Computed properties of Ca2IrNi3P4 (P-4m2)

This crystal was built from Ca2CoNi3P4 (P-4m2) by replacing Co by Ir.

Method
Our DFT code relaxed the cell in PBEsol, with our DFT code's soft PAW datasets, plane waves to 420 eV, Gaussian smearing of 0.1 eV. A copy was also relaxed with the hybrid HSE06 (our DFT code) and the machine-learned potential PET-OMat-S.

Computing times, on virtual CPUs of a shared Intel Xeon server
Method | k-points | One run
PBEsol (our DFT code) | 8×8×4 | 2.1 min on 2 CPUs
r2SCAN (VASP) | 8×8×4 | not given
HSE06 (our DFT code) | 8×8×4 | 3.9 min on 8 CPUs
PET-OMat-S | n/a | under 1 s on 1 CPU
PBEsol+DMFT (w2dynamics) | 10×10×4 | not given
One run is the wall time to compute the 10-atom cell from scratch, at fixed geometry with those k-points, plus any analysis of its bands, orbitals and charges, which differs between methods. DMFT's k-points and times are for primitive cells, which can have fewer atoms, and one run covers its bands and all the iterations of its loop.

The properties listed below are for a state with no moment on Ni. The formation energy's elemental references include orthorhombic P. HSE06 tends to make a metal's bands too wide and its moments too large, so a GGA is often nearer to measurement. The density of states is a broadened average over interpolated bands, and can be 20% or more from the value at the Fermi level itself.

Properties
Formation energy (eV/atom): PBEsol gives −0.887, HSE06 gives −0.838, PET-OMat-S gives −0.814
Volume per atom (Å³): PBEsol gives 14.42, HSE06 gives 14.59, PET-OMat-S gives 14.95
Bulk modulus (GPa): PET-OMat-S gives 128
Density of states at E_F (states/eV per atom): PBEsol gives 0.56, HSE06 gives 0.43

It has no band gap in PBEsol. It has none in HSE06 either. Dynamical mean-field theory (PBEsol+DMFT in w2dynamics; U = 8.5 eV and J = 0.93 eV on Ni d; a static U of 2 eV on P p) describes the paramagnet at 600 K. Such results depend on U and J, and some true Mott insulators stay metals. The paramagnet is a Fermi liquid. It has a mass enhancement of 1.2 and no large unscreened d moment.

Stability
At 0 K, PET-OMat-S finds no imaginary vibration in a supercell of 40 atoms.

Structure
The crystal is tetragonal, P-4m2 (No. 115), with a = 3.937 Å, c = 9.303 Å. Its sites are P 1c (1/2, 1/2, 1/2), 1d (0, 0, 1/2), 2g (1/2, 0, 0.140); Ca 2g (0, 1/2, 0.261); Ir 1a (0, 0, 0); Ni 1b (1/2, 1/2, 0), 2g (1/2, 0, 0.381).